Computed properties of VMnB8 (P2/m)

This crystal was built from CrMnB8 (P2/m; itself made from MnB4 by substitution) by replacing Cr by V.

The geometry is from PBE (VASP, 520 eV cutoff) under symmetry constraints. Values from the machine-learned potential PET-OMat-S follow a separate relaxation.

Computing times, on virtual CPUs of a shared server
Method | k-points | One run
PBE (VASP) | 6×10×6 | 3.3 min on 1 CPU
PET-OMat-S | n/a | under 1 s on 1 CPU
One run is the wall time to compute the 10-atom cell from scratch, at fixed geometry with those k-points, plus any analysis of its bands, orbitals and charges, which differs between methods.

The density of states is a broadened average over interpolated bands, and can be 20% or more from the value at the Fermi level itself. The orbitals' densities at the program's own Fermi level add up to more than the PBE density of states. Two such values in three are over 10% too low, and some by half. The properties listed below are for a state with no moment on Mn. The formation energy's elemental references include antiferromagnetic fcc Mn.

The crystal is monoclinic (P2/m). Its primitive cell in extended XYZ format, in Å:
10
Lattice="4.7398 0 0.0027 0 2.8765 0 0.0032 0 5.4772" pbc="T T T"
B 3.14 1.438 4.749
B 1.603 1.438 0.731
B 0.789 0 3.472
B 3.954 0 2.008
B 3.427 1.438 0.999
B 1.316 1.438 4.481
B 1.079 0 1.762
B 3.664 0 3.718
V 0 0 0
Mn 2.371 1.438 2.74

Property | PBE | PET-OMat-S
Formation energy (eV/atom) | −0.315 | −0.285
Volume per atom (Å³) | 7.47 | 7.49
Bulk modulus (GPa) | n/a | 248
Density of states at E_F (states/eV per atom) | 0.16 | n/a

It has no band gap in PBE, and the states at the Fermi level are mainly Mn d and V d.

At 0 K, PET-OMat-S finds no imaginary vibration in a supercell of 80 atoms.